Crystal record: Li4Fe4S4TeSe3 (P3m1)

This crystal was modelled from LiFeSSe (P3m1; itself made from ZnSe by substitution) by replacing 25% of the Se by Te in an ordered pattern.

The geometry is from LDA (our DFT code, 420 eV cutoff) under symmetry constraints. Single-point runs followed with r2SCAN (GPAW). Values from the machine-learned potential SevenNet-0 follow a separate relaxation.

Computing times, on virtual CPUs of a shared Intel Xeon (Granite Rapids) server
Method | k-points | One run
LDA (our DFT code) | 5×5×5 | 78 s on 2 CPUs
r2SCAN (GPAW) | 5×5×5 | not given
SevenNet-0 | n/a | under 1 s on 1 CPU
One run is the wall time to compute the 16-atom cell from scratch, at fixed geometry with those k-points, plus any analysis of its bands, orbitals and charges, which differs between methods.

The density of states is a broadened average over interpolated bands, and can be 20% or more from the value at the Fermi level itself. The properties listed below are for a state with no moment on Fe. The formation energy's elemental references include the S8 molecule. The k-mesh alone can make changes of about 3% in the density of states, so its trend here is hardly resolved.

Method | Formation energy (eV/atom) | Volume per atom (Å³) | Density of states within 0.4 eV of E_F (states/eV per atom)
LDA | −0.548 | 17.35 | 0.63
SevenNet-0 | −0.503 | 20.52 | n/a
r2SCAN | n/a | n/a | 0.57

It has no band gap in LDA.

At 0 K, SevenNet-0 finds it unstable, with imaginary vibration at the zone centre (down to 46i cm⁻¹). Its LDA energy of mixing from LiFeSSe and LiFeSTe in the P3m1 structure is −5 meV/atom.

{"space_group": "P3m1 (No. 156)", "abc_angstrom": [7.014, 7.014, 6.517], "angles": [90, 90, 120], "sites": [["Li", "3d", 0.3695, 0.1847, 0.0494], ["Li", "1b", 0.3333, 0.6667, 0.0319], ["S", "3d", 0.3381, 0.1691, 0.4097], ["S", "1b", 0.3333, 0.6667, 0.3944], ["Fe", "1a", 0, 0, 0.4615], ["Fe", "3d", 0.0029, 0.5015, 0.4812], ["Te", "1a", 0, 0, 0.8291], ["Se", "3d", 0.004, 0.502, 0.8207]]}